Relaxed structures: FeCo5

The amount of Mn in FeCo5 was varied, by putting it in place of one Fe atom in cells of 54 and 24 atoms. In each cell the atoms and the lattice relaxed.

Mn substituting for Fe in FeCo5 (P-6m2), 11.1% Mn, spin-polarized, relaxed in PBEsol (doubtful):
{"group": "P-6m2", "cell": {"a": 7.373, "c": 11.987}, "sites": [["Co", "2g", 0, 0, 0.3357], ["Co", "2h", "1/3", "2/3", 0.3348], ["Co", "2i", "2/3", "1/3", 0.3352], ["Co", "3k", 0.1107, 0.5554, 0.5], ["Co", "3k", 0.1112, 0.2223, 0.5], ["Co", "3k", 0.4443, 0.2222, 0.5], ["Co", "6n", 0.1107, 0.5554, 0.1699], ["Co", "6n", 0.1111, 0.2221, 0.1683], ["Co", "6n", 0.4448, 0.2224, 0.1703], ["Co", "12o", 0.0001, 0.3331, 0.334], ["Fe", "1c", "1/3", "2/3", 0], ["Fe", "1e", "2/3", "1/3", 0], ["Fe", "6l", 0.0005, 0.3323, 0], ["Mn", "1a", 0, 0, 0]]}

Mn substituting for Fe in FeCo5 (P-6m2), 25% Mn, spin-polarized, relaxed in PBEsol (doubtful):
{"group": "P-6m2", "cell": {"a": 4.911, "c": 11.928}, "sites": [["Co", "1f", "2/3", "1/3", 0.5], ["Co", "2g", 0, 0, 0.3352], ["Co", "2i", "2/3", "1/3", 0.1691], ["Co", "3k", 0.1668, 0.3337, 0.5], ["Co", "6n", 0.1665, 0.333, 0.167], ["Co", "6n", 0.5001, 0.0002, 0.3332], ["Fe", "3j", 0.0015, 0.5007, 0], ["Mn", "1a", 0, 0, 0]]}
